Relaxed structures: GaAl2Sb3

One point defect at a time was put into GaAl2Sb3: Ga-on-Al antisite (site 2 of 2); Ga vacancy; Sb vacancy (next to 4 Al). The perfect cell has 24 atoms. Its lattice was held, and the atoms relaxed.

A neutral Ga-on-Al antisite (site 2 of 2) in GaAl2Sb3 (P3m1), 24-atom cell, relaxed in PBEsol (VASP):
{"group": "P3m1", "cell": {"a": 8.701, "c": 10.648}, "sites": [["Al", "1c", "2/3", "1/3", 0.332], ["Al", "3d", 0.0003, 0.5001, 0.6675], ["Al", "3d", 0.1665, 0.3329, 0.3332], ["Ga", "1a", 0, 0, 0.6679], ["Ga", "1b", "1/3", "2/3", 0.0006], ["Ga", "3d", 0.3329, 0.1664, 0.9994], ["Sb", "1a", 0, 0, 0.4183], ["Sb", "1b", "1/3", "2/3", 0.7516], ["Sb", "1c", "2/3", "1/3", 0.0811], ["Sb", "3d", 0.1665, 0.3329, 0.0823], ["Sb", "3d", 0.3321, 0.166, 0.7506], ["Sb", "3d", 0.5, 0.0001, 0.4165]]}

A neutral Sb vacancy (next to 4 Al) in GaAl2Sb3 (P3m1), 24-atom cell, relaxed in PBEsol (VASP):
{"group": "P3m1", "cell": {"a": 8.701, "c": 10.648}, "sites": [["Al", "1a", 0, 0, 0.5995], ["Al", "1c", "2/3", "1/3", 0.3272], ["Al", "3d", 0.1563, 0.3125, 0.3506], ["Al", "3d", 0.5019, 0.0038, 0.6733], ["Ga", "1b", "1/3", "2/3", 0.0161], ["Ga", "3d", 0.3252, 0.1626, 0.994], ["Sb", "1b", "1/3", "2/3", 0.758], ["Sb", "1c", "2/3", "1/3", 0.0688], ["Sb", "3d", 0.163, 0.3261, 0.0942], ["Sb", "3d", 0.3139, 0.1569, 0.7397], ["Sb", "3d", 0.5006, 0.0013, 0.4194]]}
